Crystal record: Rb4AuBr3 (Cmmm)

Rb4AuBr3 was derived from Cs4AuBr3 (Cmmm) by replacing Cs by Rb.

Method
The geometry is from HSE06 (VASP, 450 eV cutoff) under symmetry constraints. Values from r2SCAN (VASP) and the machine-learned potential PET-OMAD-S follow a separate relaxation.

Computing times, on virtual CPUs of a shared Intel Xeon server
Method | k-points | One run
HSE06 (VASP) | 2×2×3 | not given
r2SCAN (VASP) | 3×3×5 | not given
rSCAN (GPAW) | 3×3×5 | 4.9 min on 2 CPUs
DD-PBE0 (VASP) | 2×2×3 | not given
PET-OMAD-S | n/a | under 1 s on 1 CPU
One run is the wall time to compute the 8-atom cell from scratch, at fixed geometry with those k-points, plus any analysis of its bands, orbitals and charges, which differs between methods. One run of DD-PBE0 (VASP) leaves out the run for its permittivity. Semilocal runs correct the energies, forces and stresses of HSE06 (VASP) for a coarse k-mesh, and a single run's time leaves them out.

The formation energy's elemental references include the Br2 molecule. The HSE06 k-mesh is coarse, which can put its gap about 0.05 eV off.

Structure
data_Rb4AuBr3
_symmetry_space_group_name_H-M 'Cmmm'
_symmetry_Int_Tables_number 65
_cell_length_a 9.938
_cell_length_b 14.041
_cell_length_c 4.955
_cell_angle_alpha 90
_cell_angle_beta 90
_cell_angle_gamma 90
loop_
_atom_site_label
_atom_site_fract_x
_atom_site_fract_y
_atom_site_fract_z
Br1 0 0 0.5
Br2 0.25 0.25 0
Rb1 0.2454 0 0
Rb2 0 0.248 0.5
Au1 0 0.5 0.5

Properties
Property | HSE06 | r2SCAN | PET-OMAD-S
Band gap (eV) | 3.89 | 3.73 | n/a
Formation energy (eV/atom) | −1.498 | −1.627 | −1.384
Volume per atom (Å³) | 43.22 | 41.75 | 40.33
Bulk modulus (GPa) | n/a | n/a | 13
Shear modulus (GPa) | n/a | n/a | 7
Debye temperature from elasticity (K) | n/a | n/a | 126

In HSE06 the gap is nearly direct; the conduction edge is mainly Au p and Rb s. The hybrid DD-PBE0 in the program VASP disagrees on the band gap, giving 5.15 eV. LDA in the program ABINIT disagrees on the volume per atom, giving 37.01 Å³. PBEsol+D3 in the program GPAW has no result, as its dispersion term jumps near this geometry.

Stability
At 0 K, HSE06 finds no imaginary vibration at the zone centre.